Computed properties of CoSiC (F-43m)

CoSiC was modelled from NiSiC (F-43m; itself made from NiSi2 by substitution) by replacing Ni by Co.

How was it computed?
Quantum ESPRESSO relaxed the cell in PBEsol, with GBRV 1.5 ultrasoft PBEsol pseudopotentials, cutoffs of 45 Ry for the orbitals and 360 Ry for the density, and Gaussian smearing of 0.1 eV. A copy was also relaxed with the machine-learned potential PET-OMat-S.

Computing times, on virtual CPUs of a shared server
Method | k-points | One run
PBEsol (Quantum ESPRESSO) | 14×14×14 | 83 s on 1 CPU
TPSS (VASP) | 14×14×14 | not given
PET-OMat-S | n/a | under 1 s on 1 CPU
One run is the wall time to compute the 3-atom cell from scratch, at fixed geometry with those k-points, plus any analysis of its bands, orbitals and charges, which differs between methods.

A machine-learned potential finds that this structure, once disturbed, distorts and gains at least 623 meV per atom. The density of states is a broadened average over interpolated bands, and can be 20% or more from the value at the Fermi level itself. The properties listed below are for a state with no moment on Co. The formation energy's elemental references include diamond-cubic C. The Fermi velocity is from interpolated bands, which at times puts it 10 to 20% too low.

What does the calculation predict?
Property | Method and value
Formation energy (eV/atom) | PBEsol gives 0.764, PET-OMat-S gives 0.816
Volume per atom (Å³) | PBEsol gives 10.14, PET-OMat-S gives 10.50
Density of states at E_F (states/eV per atom) | PBEsol gives 0.43
Mean Fermi velocity (10⁵ m/s) | PBEsol gives 5.2

It has no band gap in PBEsol.

What is known of its stability?
At 0 K, PET-OMat-S finds it unstable, with imaginary vibration at the zone centre (down to 215i cm⁻¹). In PBEsol it is unstable against its elements.

Where are the atoms?
The crystal is cubic (F-43m). Its primitive cell in extended XYZ format, in Å:
3
Lattice="0 2.4773 2.4773 2.4773 0 2.4773 2.4773 2.4773 0" pbc="T T T"
C 1.239 1.239 1.239
Si 3.716 3.716 3.716
Co 0 0 0